Computed properties of Au4InSb (F-43m)

Au4InSb was built from Au4AlAs (F-43m; itself made from Au2Pb by substitution) by replacing Al by In, then replacing As by Sb.

How was it computed?
We optimised the atoms and lattice with plane-wave PBEsol in GPAW, keeping the symmetry. For comparison we relaxed it with the machine-learned potential MACE-MPA-0 and PBE (VASP).

Computing times, on virtual CPUs of a shared server
Method | k-points | One run
PBEsol (GPAW) | 9×9×9 | 74 s on 2 CPUs
PBE (VASP) | 9×9×9 | not given
rSCAN (VASP) | 9×9×9 | not given
MACE-MPA-0 | n/a | under 1 s on 1 CPU
One run is the wall time to compute the 6-atom cell from scratch, at fixed geometry with those k-points, plus any analysis of its bands, orbitals and charges, which differs between methods.

A machine-learned potential finds that this structure, once disturbed, distorts and gains at least 46 meV per atom.

Where are the atoms?
The crystal is cubic (F-43m). Its primitive cell in POSCAR format:
Au4InSb
1.0
0 3.9264 3.9264
3.9264 0 3.9264
3.9264 3.9264 0
In Sb Au
1 1 4
Direct
0 0 0
0.75 0.75 0.75
0.375 0.375 0.375
0.8751 0.375 0.375
0.375 0.8751 0.375
0.375 0.375 0.8751

What does the calculation predict?
Formation energy (eV/atom): PBEsol gives −0.004, MACE-MPA-0 gives −0.010, PBE gives −0.011
Volume per atom (Å³): PBEsol gives 20.18, MACE-MPA-0 gives 21.28, PBE gives 21.07
Bulk modulus (GPa): MACE-MPA-0 gives 84

It has no band gap in PBEsol.

What is known of its stability?
At 0 K, MACE-MPA-0 finds it unstable, with imaginary vibration at the zone centre (down to 41i cm⁻¹).